Relaxed structures: Ba5In

Biaxial strain was applied to Ba5In in the (100) plane. Positive strain is tensile. The atoms and the rest of the lattice relaxed, so that the only stress is the imposed one.

Ba5In (P4/mmm), relaxed in r2SCAN:
{"group": "P4/mmm", "cell": {"a": 4.346, "c": 18.222}, "sites": [["Ba", "1a", 0, 0, 0], ["Ba", "2g", 0, 0, 0.3908], ["Ba", "2h", 0.5, 0.5, 0.191], ["In", "1d", 0.5, 0.5, 0.5]]}

Ba5In (P4/mmm), relaxed in PBEsol:
{"group": "P4/mmm", "cell": {"a": 4.24, "c": 17.047}, "sites": [["Ba", "1a", 0, 0, 0], ["Ba", "2g", 0, 0, 0.3847], ["Ba", "2h", 0.5, 0.5, 0.1868], ["In", "1d", 0.5, 0.5, 0.5]]}

Ba5In (P4/mmm), relaxed in r2SCAN+SOC:
{"group": "P4/mmm", "cell": {"a": 4.345, "c": 18.218}, "sites": [["Ba", "1a", 0, 0, 0], ["Ba", "2g", 0, 0, 0.3909], ["Ba", "2h", 0.5, 0.5, 0.1911], ["In", "1d", 0.5, 0.5, 0.5]]}

Ba5In (P4/mmm), relaxed in HSE06:
{"group": "P4/mmm", "cell": {"a": 4.364, "c": 18.357}, "sites": [["Ba", "1a", 0, 0, 0], ["Ba", "2g", 0, 0, 0.3885], ["Ba", "2h", 0.5, 0.5, 0.1893], ["In", "1d", 0.5, 0.5, 0.5]]}

Ba5In (P4/mmm), relaxed in HSE12:
{"group": "P4/mmm", "cell": {"a": 4.377, "c": 18.392}, "sites": [["Ba", "1a", 0, 0, 0], ["Ba", "2g", 0, 0, 0.3889], ["Ba", "2h", 0.5, 0.5, 0.1894], ["In", "1d", 0.5, 0.5, 0.5]]}

Ba5In (P4/mmm), -2.4% biaxial strain in the (100) plane, relaxed in r2SCAN:
{"group": "Pmmm", "cell": {"a": 4.242, "b": 4.387, "c": 17.782}, "sites": [["Ba", "1a", 0, 0, 0], ["Ba", "2q", 0, 0, 0.3891], ["Ba", "2t", 0.5, 0.5, 0.1901], ["In", "1h", 0.5, 0.5, 0.5]]}

Ba5In (P4/mmm), -2.4% biaxial strain in the (100) plane, relaxed in PBEsol:
{"group": "Pmmm", "cell": {"a": 4.14, "b": 4.285, "c": 16.615}, "sites": [["Ba", "1a", 0, 0, 0], ["Ba", "2q", 0, 0, 0.3827], ["Ba", "2t", 0.5, 0.5, 0.1854], ["In", "1h", 0.5, 0.5, 0.5]]}

Ba5In (P4/mmm), -2.4% biaxial strain in the (100) plane, relaxed in r2SCAN+SOC:
{"group": "Pmmm", "cell": {"a": 4.241, "b": 4.387, "c": 17.781}, "sites": [["Ba", "1a", 0, 0, 0], ["Ba", "2q", 0, 0, 0.3892], ["Ba", "2t", 0.5, 0.5, 0.1902], ["In", "1h", 0.5, 0.5, 0.5]]}

Ba5In (P4/mmm), -2.4% biaxial strain in the (100) plane, relaxed in HSE06:
{"group": "Pmmm", "cell": {"a": 4.262, "b": 4.415, "c": 17.91}, "sites": [["Ba", "1a", 0, 0, 0], ["Ba", "2q", 0, 0, 0.3873], ["Ba", "2t", 0.5, 0.5, 0.1891], ["In", "1h", 0.5, 0.5, 0.5]]}

Ba5In (P4/mmm), -2.4% biaxial strain in the (100) plane, relaxed in HSE12:
{"group": "Pmmm", "cell": {"a": 4.273, "b": 4.427, "c": 17.945}, "sites": [["Ba", "1a", 0, 0, 0], ["Ba", "2q", 0, 0, 0.3877], ["Ba", "2t", 0.5, 0.5, 0.1893], ["In", "1h", 0.5, 0.5, 0.5]]}

Ba5In (P4/mmm), -1.2% biaxial strain in the (100) plane, relaxed in r2SCAN:
{"group": "Pmmm", "cell": {"a": 4.294, "b": 4.365, "c": 18.001}, "sites": [["Ba", "1a", 0, 0, 0], ["Ba", "2q", 0, 0, 0.3899], ["Ba", "2t", 0.5, 0.5, 0.1905], ["In", "1h", 0.5, 0.5, 0.5]]}

Ba5In (P4/mmm), -1.2% biaxial strain in the (100) plane, relaxed in PBEsol:
{"group": "Pmmm", "cell": {"a": 4.191, "b": 4.261, "c": 16.819}, "sites": [["Ba", "1a", 0, 0, 0], ["Ba", "2q", 0, 0, 0.3837], ["Ba", "2t", 0.5, 0.5, 0.1861], ["In", "1h", 0.5, 0.5, 0.5]]}

Ba5In (P4/mmm), -1.2% biaxial strain in the (100) plane, relaxed in r2SCAN+SOC:
{"group": "Pmmm", "cell": {"a": 4.294, "b": 4.364, "c": 17.999}, "sites": [["Ba", "1a", 0, 0, 0], ["Ba", "2q", 0, 0, 0.39], ["Ba", "2t", 0.5, 0.5, 0.1906], ["In", "1h", 0.5, 0.5, 0.5]]}

Ba5In (P4/mmm), -1.2% biaxial strain in the (100) plane, relaxed in HSE06:
{"group": "Pmmm", "cell": {"a": 4.314, "b": 4.387, "c": 18.13}, "sites": [["Ba", "1a", 0, 0, 0], ["Ba", "2q", 0, 0, 0.3877], ["Ba", "2t", 0.5, 0.5, 0.1891], ["In", "1h", 0.5, 0.5, 0.5]]}

Ba5In (P4/mmm), -1.2% biaxial strain in the (100) plane, relaxed in HSE12:
{"group": "Pmmm", "cell": {"a": 4.325, "b": 4.398, "c": 18.165}, "sites": [["Ba", "1a", 0, 0, 0], ["Ba", "2q", 0, 0, 0.3881], ["Ba", "2t", 0.5, 0.5, 0.1892], ["In", "1h", 0.5, 0.5, 0.5]]}

Ba5In (P4/mmm), +1.2% biaxial strain in the (100) plane, relaxed in r2SCAN:
{"group": "Pmmm", "cell": {"a": 4.33, "b": 4.398, "c": 18.438}, "sites": [["Ba", "1a", 0, 0, 0], ["Ba", "2q", 0, 0, 0.3918], ["Ba", "2t", 0.5, 0.5, 0.1914], ["In", "1h", 0.5, 0.5, 0.5]]}

Ba5In (P4/mmm), +1.2% biaxial strain in the (100) plane, relaxed in PBEsol:
{"group": "Pmmm", "cell": {"a": 4.224, "b": 4.293, "c": 17.228}, "sites": [["Ba", "1a", 0, 0, 0], ["Ba", "2q", 0, 0, 0.3858], ["Ba", "2t", 0.5, 0.5, 0.1874], ["In", "1h", 0.5, 0.5, 0.5]]}

Ba5In (P4/mmm), +1.2% biaxial strain in the (100) plane, relaxed in r2SCAN+SOC:
{"group": "Pmmm", "cell": {"a": 4.329, "b": 4.398, "c": 18.436}, "sites": [["Ba", "1a", 0, 0, 0], ["Ba", "2q", 0, 0, 0.3919], ["Ba", "2t", 0.5, 0.5, 0.1914], ["In", "1h", 0.5, 0.5, 0.5]]}

Ba5In (P4/mmm), +1.2% biaxial strain in the (100) plane, relaxed in HSE06:
{"group": "Pmmm", "cell": {"a": 4.348, "b": 4.419, "c": 18.57}, "sites": [["Ba", "1a", 0, 0, 0], ["Ba", "2q", 0, 0, 0.3894], ["Ba", "2t", 0.5, 0.5, 0.1894], ["In", "1h", 0.5, 0.5, 0.5]]}

Ba5In (P4/mmm), +1.2% biaxial strain in the (100) plane, relaxed in HSE12:
{"group": "Pmmm", "cell": {"a": 4.36, "b": 4.43, "c": 18.607}, "sites": [["Ba", "1a", 0, 0, 0], ["Ba", "2q", 0, 0, 0.3898], ["Ba", "2t", 0.5, 0.5, 0.1895], ["In", "1h", 0.5, 0.5, 0.5]]}

Ba5In (P4/mmm), +2.4% biaxial strain in the (100) plane, relaxed in r2SCAN:
{"group": "Pmmm", "cell": {"a": 4.316, "b": 4.451, "c": 18.657}, "sites": [["Ba", "1a", 0, 0, 0], ["Ba", "2q", 0, 0, 0.3927], ["Ba", "2t", 0.5, 0.5, 0.1917], ["In", "1h", 0.5, 0.5, 0.5]]}

Ba5In (P4/mmm), +2.4% biaxial strain in the (100) plane, relaxed in PBEsol:
{"group": "Pmmm", "cell": {"a": 4.209, "b": 4.344, "c": 17.432}, "sites": [["Ba", "1a", 0, 0, 0], ["Ba", "2q", 0, 0, 0.3868], ["Ba", "2t", 0.5, 0.5, 0.188], ["In", "1h", 0.5, 0.5, 0.5]]}

Ba5In (P4/mmm), +2.4% biaxial strain in the (100) plane, relaxed in r2SCAN+SOC:
{"group": "Pmmm", "cell": {"a": 4.315, "b": 4.45, "c": 18.655}, "sites": [["Ba", "1a", 0, 0, 0], ["Ba", "2q", 0, 0, 0.3928], ["Ba", "2t", 0.5, 0.5, 0.1917], ["In", "1h", 0.5, 0.5, 0.5]]}

Ba5In (P4/mmm), +2.4% biaxial strain in the (100) plane, relaxed in HSE06:
{"group": "Pmmm", "cell": {"a": 4.333, "b": 4.471, "c": 18.791}, "sites": [["Ba", "1a", 0, 0, 0], ["Ba", "2q", 0, 0, 0.3905], ["Ba", "2t", 0.5, 0.5, 0.1896], ["In", "1h", 0.5, 0.5, 0.5]]}

Ba5In (P4/mmm), +2.4% biaxial strain in the (100) plane, relaxed in HSE12:
{"group": "Pmmm", "cell": {"a": 4.344, "b": 4.483, "c": 18.827}, "sites": [["Ba", "1a", 0, 0, 0], ["Ba", "2q", 0, 0, 0.3909], ["Ba", "2t", 0.5, 0.5, 0.1898], ["In", "1h", 0.5, 0.5, 0.5]]}

Ba5In (P4/mmm), +2.4% biaxial strain in the (100) plane, other dimensions held, relaxed in r2SCAN:
{"group": "Pmmm", "cell": {"a": 4.346, "b": 4.451, "c": 18.657}, "sites": [["Ba", "1a", 0, 0, 0], ["Ba", "2q", 0, 0, 0.3929], ["Ba", "2t", 0.5, 0.5, 0.1918], ["In", "1h", 0.5, 0.5, 0.5]]}

Ba5In (P4/mmm), +2.4% biaxial strain in the (100) plane, other dimensions held, relaxed in PBEsol:
{"group": "Pmmm", "cell": {"a": 4.242, "b": 4.344, "c": 17.432}, "sites": [["Ba", "1a", 0, 0, 0], ["Ba", "2q", 0, 0, 0.3871], ["Ba", "2t", 0.5, 0.5, 0.1882], ["In", "1h", 0.5, 0.5, 0.5]]}

Ba5In (P4/mmm), +2.4% biaxial strain in the (100) plane, other dimensions held, relaxed in r2SCAN+SOC:
{"group": "Pmmm", "cell": {"a": 4.346, "b": 4.45, "c": 18.655}, "sites": [["Ba", "1a", 0, 0, 0], ["Ba", "2q", 0, 0, 0.393], ["Ba", "2t", 0.5, 0.5, 0.1918], ["In", "1h", 0.5, 0.5, 0.5]]}

Ba5In (P4/mmm), +2.4% biaxial strain in the (100) plane, other dimensions held, relaxed in HSE06:
{"group": "Pmmm", "cell": {"a": 4.366, "b": 4.471, "c": 18.791}, "sites": [["Ba", "1a", 0, 0, 0], ["Ba", "2q", 0, 0, 0.3906], ["Ba", "2t", 0.5, 0.5, 0.1896], ["In", "1h", 0.5, 0.5, 0.5]]}

Ba5In (P4/mmm), +2.4% biaxial strain in the (100) plane, other dimensions held, relaxed in HSE12:
{"group": "Pmmm", "cell": {"a": 4.378, "b": 4.483, "c": 18.827}, "sites": [["Ba", "1a", 0, 0, 0], ["Ba", "2q", 0, 0, 0.391], ["Ba", "2t", 0.5, 0.5, 0.1897], ["In", "1h", 0.5, 0.5, 0.5]]}
